Relaxed structures: Co3Pd5Ni2

The amount of Rh in Co3Pd5Ni2 was varied, by putting it in place of one Co atom (site 2 of 3) in cells of 30 and 20 atoms. In each cell the atoms and the lattice relaxed.

Co3Pd5Ni2 (P3m1), spin-polarized, relaxed in PBEsol:
{"group": "P3m1", "cell": {"a": 2.644, "c": 21.045}, "sites": [["Co", "1a", 0, 0, 0.7418], ["Co", "1c", "2/3", "1/3", 0.2517], ["Co", "1c", "2/3", "1/3", 0.4527], ["Ni", "1a", 0, 0, 0.1637], ["Ni", "1a", 0, 0, 0.541], ["Pd", "1a", 0, 0, 0.3522], ["Pd", "1a", 0, 0, 0.9515], ["Pd", "1c", "2/3", "1/3", 0.0633], ["Pd", "1c", "2/3", "1/3", 0.6424], ["Pd", "1c", "2/3", "1/3", 0.8399]]}

Co3Pd5Ni2 (P3m1), spin-polarized, relaxed in r2SCAN:
{"group": "P3m1", "cell": {"a": 2.661, "c": 21.282}, "sites": [["Co", "1a", 0, 0, 0.742], ["Co", "1c", "2/3", "1/3", 0.2507], ["Co", "1c", "2/3", "1/3", 0.4526], ["Ni", "1a", 0, 0, 0.1634], ["Ni", "1a", 0, 0, 0.5409], ["Pd", "1a", 0, 0, 0.3515], ["Pd", "1a", 0, 0, 0.9524], ["Pd", "1c", "2/3", "1/3", 0.0643], ["Pd", "1c", "2/3", "1/3", 0.6417], ["Pd", "1c", "2/3", "1/3", 0.8404]]}

Rh substituting for Co (site 2 of 3) in Co3Pd5Ni2 (P3m1), 11.1% Rh, spin-polarized, relaxed in PBEsol:
{"group": "P31m", "cell": {"a": 4.593, "c": 21.112}, "sites": [["Co", "1a", 0, 0, 0.2502], ["Co", "2b", "1/3", "2/3", 0.25], ["Co", "2b", "1/3", "2/3", 0.4522], ["Co", "3c", 0, 0.3262, 0.7427], ["Ni", "3c", 0, 0.333, 0.1626], ["Ni", "3c", 0, 0.3553, 0.5435], ["Pd", "1a", 0, 0, 0.0627], ["Pd", "1a", 0, 0, 0.6412], ["Pd", "1a", 0, 0, 0.841], ["Pd", "2b", "1/3", "2/3", 0.0628], ["Pd", "2b", "1/3", "2/3", 0.6453], ["Pd", "2b", "1/3", "2/3", 0.8399], ["Pd", "3c", 0, 0.3337, 0.9514], ["Pd", "3c", 0, 0.3349, 0.3497], ["Rh", "1a", 0, 0, 0.4548]]}

Rh substituting for Co (site 2 of 3) in Co3Pd5Ni2 (P3m1), 11.1% Rh, spin-polarized, relaxed in r2SCAN:
{"group": "P31m", "cell": {"a": 4.622, "c": 21.342}, "sites": [["Co", "1a", 0, 0, 0.2492], ["Co", "2b", "1/3", "2/3", 0.2493], ["Co", "2b", "1/3", "2/3", 0.4519], ["Co", "3c", 0, 0.3293, 0.7431], ["Ni", "3c", 0, 0.3334, 0.1623], ["Ni", "3c", 0, 0.3557, 0.5433], ["Pd", "1a", 0, 0, 0.0638], ["Pd", "1a", 0, 0, 0.6406], ["Pd", "1a", 0, 0, 0.8413], ["Pd", "2b", "1/3", "2/3", 0.0637], ["Pd", "2b", "1/3", "2/3", 0.6446], ["Pd", "2b", "1/3", "2/3", 0.8406], ["Pd", "3c", 0, 0.3335, 0.9523], ["Pd", "3c", 0, 0.3346, 0.349], ["Rh", "1a", 0, 0, 0.455]]}

Rh substituting for Co (site 2 of 3) in Co3Pd5Ni2 (P3m1), 16.7% Rh, spin-polarized, relaxed in PBEsol:
20
Lattice="2.6552 0 0 -1.3276 2.2994 0 0 0 42.2667" pbc="T T T"
Pd 1.328 0.766 1.238
Ni 0 0 3.343
Co 1.328 0.766 5.187
Pd 0 0 7.273
Rh 1.328 0.766 9.582
Ni 0 0 11.593
Pd 1.328 0.766 13.713
Co 0 0 15.788
Pd 1.328 0.766 17.847
Pd 0 0 20.188
Pd 1.328 0.766 22.533
Ni 0 0 24.638
Co 1.328 0.766 26.482
Pd 0 0 28.591
Co 1.328 0.766 30.699
Ni 0 0 32.551
Pd 1.328 0.766 34.677
Co 0 0 36.762
Pd 1.328 0.766 38.819
Pd 0 0 41.161

Rh substituting for Co (site 2 of 3) in Co3Pd5Ni2 (P3m1), 16.7% Rh, spin-polarized, relaxed in r2SCAN:
20
Lattice="2.6736 0 0 -1.3368 2.3154 0 0 0 42.6862" pbc="T T T"
Pd 1.337 0.772 1.282
Ni 0 0 3.377
Co 1.337 0.772 5.234
Pd 0 0 7.339
Rh 1.337 0.772 9.686
Ni 0 0 11.694
Pd 1.337 0.772 13.833
Co 0 0 15.939
Pd 1.337 0.772 18.024
Pd 0 0 20.4
Pd 1.337 0.772 22.772
Ni 0 0 24.873
Co 1.337 0.772 26.721
Pd 0 0 28.857
Co 1.337 0.772 31.002
Ni 0 0 32.871
Pd 1.337 0.772 35.008
Co 0 0 37.135
Pd 1.337 0.772 39.221
Pd 0 0 41.595
